Relaxed structures: CdZn2O3

Biaxial strain was applied to CdZn2O3 in the (001) plane. Positive strain is tensile. Indices refer to the conventional cell of the ordered crystal (I-4m2). The atoms and the rest of the lattice relaxed, so that the only stress is the imposed one.

CdZn2O3 (I-4m2), -0.75% biaxial strain in the (001) plane, relaxed in PBEsol (VASP):
{"group": "I-4m2", "cell": {"a": 3.291, "c": 14.539}, "sites": [["Cd", "2b", 0, 0, 0.5], ["O", "2c", 0, 0.5, 0.25], ["O", "4f", 0, 0.5, 0.599], ["Zn", "4e", 0, 0, 0.1744]]}

CdZn2O3 (I-4m2), +0.75% biaxial strain in the (001) plane, relaxed in PBEsol (VASP):
{"group": "I-4m2", "cell": {"a": 3.341, "c": 14.206}, "sites": [["Cd", "2b", 0, 0, 0.5], ["O", "2c", 0, 0.5, 0.25], ["O", "4f", 0, 0.5, 0.5995], ["Zn", "4e", 0, 0, 0.1747]]}

CdZn2O3 (I-4m2), +1.5% biaxial strain in the (001) plane, relaxed in PBEsol (VASP):
{"group": "I-4m2", "cell": {"a": 3.366, "c": 14.031}, "sites": [["Cd", "2b", 0, 0, 0.5], ["O", "2c", 0, 0.5, 0.25], ["O", "4f", 0, 0.5, 0.5998], ["Zn", "4e", 0, 0, 0.1749]]}

CdZn2O3 (I-4m2), +1.5% biaxial strain in the (001) plane, other dimensions held, relaxed in PBEsol (VASP):
{"group": "I-4m2", "cell": {"a": 3.366, "c": 14.375}, "sites": [["Cd", "2b", 0, 0, 0.5], ["O", "2c", 0, 0.5, 0.25], ["O", "4f", 0, 0.5, 0.5993], ["Zn", "4e", 0, 0, 0.1746]]}
